Relaxed structures: Cr3Pt

Hydrostatic pressure was applied to Cr3Pt. The atoms and the lattice relaxed at each pressure.

Cr3Pt (Pm-3n), relaxed in optB86b-vdW (VASP):
{"group": "Pm-3n", "cell": {"a": 4.636}, "sites": [["Cr", "6c", 0, 0.5, 0.25], ["Pt", "2a", 0, 0, 0]]}

Cr3Pt (Pm-3n), relaxed in MS-B86bl (VASP):
{"group": "Pm-3n", "cell": {"a": 4.616}, "sites": [["Cr", "6c", 0, 0.5, 0.25], ["Pt", "2a", 0, 0, 0]]}

Cr3Pt (Pm-3n), at 1.5 GPa, relaxed in r2SCAN (our DFT code):
{"group": "Pm-3n", "cell": {"a": 4.629}, "sites": [["Cr", "6c", 0, 0.5, 0.25], ["Pt", "2a", 0, 0, 0]]}

Cr3Pt (Pm-3n), at 1.5 GPa, relaxed in PBEsol (our DFT code):
{"group": "Pm-3n", "cell": {"a": 4.608}, "sites": [["Cr", "6c", 0, 0.5, 0.25], ["Pt", "2a", 0, 0, 0]]}

Cr3Pt (Pm-3n), at 1.5 GPa, relaxed in MS-B86bl (VASP):
{"group": "Pm-3n", "cell": {"a": 4.608}, "sites": [["Cr", "6c", 0, 0.5, 0.25], ["Pt", "2a", 0, 0, 0]]}

Cr3Pt (Pm-3n), at 1.5 GPa, relaxed in r2SCAN+SOC (our DFT code):
{"group": "Pm-3n", "cell": {"a": 4.627}, "sites": [["Cr", "6c", 0, 0.5, 0.25], ["Pt", "2a", 0, 0, 0]]}

Cr3Pt (Pm-3n), at 1.5 GPa, relaxed in HSE06 (our DFT code):
{"group": "Pm-3n", "cell": {"a": 4.596}, "sites": [["Cr", "6c", 0, 0.5, 0.25], ["Pt", "2a", 0, 0, 0]]}

Cr3Pt (Pm-3n), at 3 GPa, relaxed in r2SCAN (our DFT code):
{"group": "Pm-3n", "cell": {"a": 4.621}, "sites": [["Cr", "6c", 0, 0.5, 0.25], ["Pt", "2a", 0, 0, 0]]}

Cr3Pt (Pm-3n), at 3 GPa, relaxed in PBEsol (our DFT code):
{"group": "Pm-3n", "cell": {"a": 4.601}, "sites": [["Cr", "6c", 0, 0.5, 0.25], ["Pt", "2a", 0, 0, 0]]}

Cr3Pt (Pm-3n), at 3 GPa, relaxed in MS-B86bl (VASP):
{"group": "Pm-3n", "cell": {"a": 4.6}, "sites": [["Cr", "6c", 0, 0.5, 0.25], ["Pt", "2a", 0, 0, 0]]}

Cr3Pt (Pm-3n), at 3 GPa, relaxed in r2SCAN+SOC (our DFT code):
{"group": "Pm-3n", "cell": {"a": 4.619}, "sites": [["Cr", "6c", 0, 0.5, 0.25], ["Pt", "2a", 0, 0, 0]]}

Cr3Pt (Pm-3n), at 3 GPa, relaxed in HSE06 (our DFT code):
{"group": "Pm-3n", "cell": {"a": 4.588}, "sites": [["Cr", "6c", 0, 0.5, 0.25], ["Pt", "2a", 0, 0, 0]]}

Cr3Pt (Pm-3n), at 4.5 GPa, relaxed in r2SCAN (our DFT code):
{"group": "Pm-3n", "cell": {"a": 4.613}, "sites": [["Cr", "6c", 0, 0.5, 0.25], ["Pt", "2a", 0, 0, 0]]}

Cr3Pt (Pm-3n), at 4.5 GPa, relaxed in PBEsol (our DFT code):
{"group": "Pm-3n", "cell": {"a": 4.593}, "sites": [["Cr", "6c", 0, 0.5, 0.25], ["Pt", "2a", 0, 0, 0]]}

Cr3Pt (Pm-3n), at 4.5 GPa, relaxed in MS-B86bl (VASP):
{"group": "Pm-3n", "cell": {"a": 4.592}, "sites": [["Cr", "6c", 0, 0.5, 0.25], ["Pt", "2a", 0, 0, 0]]}

Cr3Pt (Pm-3n), at 4.5 GPa, relaxed in r2SCAN+SOC (our DFT code):
{"group": "Pm-3n", "cell": {"a": 4.611}, "sites": [["Cr", "6c", 0, 0.5, 0.25], ["Pt", "2a", 0, 0, 0]]}

Cr3Pt (Pm-3n), at 4.5 GPa, relaxed in HSE06 (our DFT code):
{"group": "Pm-3n", "cell": {"a": 4.581}, "sites": [["Cr", "6c", 0, 0.5, 0.25], ["Pt", "2a", 0, 0, 0]]}

Cr3Pt (Pm-3n), at 6 GPa, relaxed in r2SCAN (our DFT code):
{"group": "Pm-3n", "cell": {"a": 4.605}, "sites": [["Cr", "6c", 0, 0.5, 0.25], ["Pt", "2a", 0, 0, 0]]}

Cr3Pt (Pm-3n), at 6 GPa, relaxed in PBEsol (our DFT code):
{"group": "Pm-3n", "cell": {"a": 4.585}, "sites": [["Cr", "6c", 0, 0.5, 0.25], ["Pt", "2a", 0, 0, 0]]}

Cr3Pt (Pm-3n), at 6 GPa, relaxed in optB86b-vdW (VASP):
{"group": "Pm-3n", "cell": {"a": 4.603}, "sites": [["Cr", "6c", 0, 0.5, 0.25], ["Pt", "2a", 0, 0, 0]]}

Cr3Pt (Pm-3n), at 6 GPa, relaxed in MS-B86bl (VASP):
{"group": "Pm-3n", "cell": {"a": 4.585}, "sites": [["Cr", "6c", 0, 0.5, 0.25], ["Pt", "2a", 0, 0, 0]]}

Cr3Pt (Pm-3n), at 6 GPa, relaxed in r2SCAN+SOC (our DFT code):
{"group": "Pm-3n", "cell": {"a": 4.603}, "sites": [["Cr", "6c", 0, 0.5, 0.25], ["Pt", "2a", 0, 0, 0]]}

Cr3Pt (Pm-3n), at 6 GPa, relaxed in HSE06 (our DFT code):
{"group": "Pm-3n", "cell": {"a": 4.574}, "sites": [["Cr", "6c", 0, 0.5, 0.25], ["Pt", "2a", 0, 0, 0]]}

Cr3Pt (Pm-3n), at 6 GPa, relaxed in LDA (SIESTA):
{"group": "Pm-3n", "cell": {"a": 4.555}, "sites": [["Cr", "6c", 0, 0.5, 0.25], ["Pt", "2a", 0, 0, 0]]}
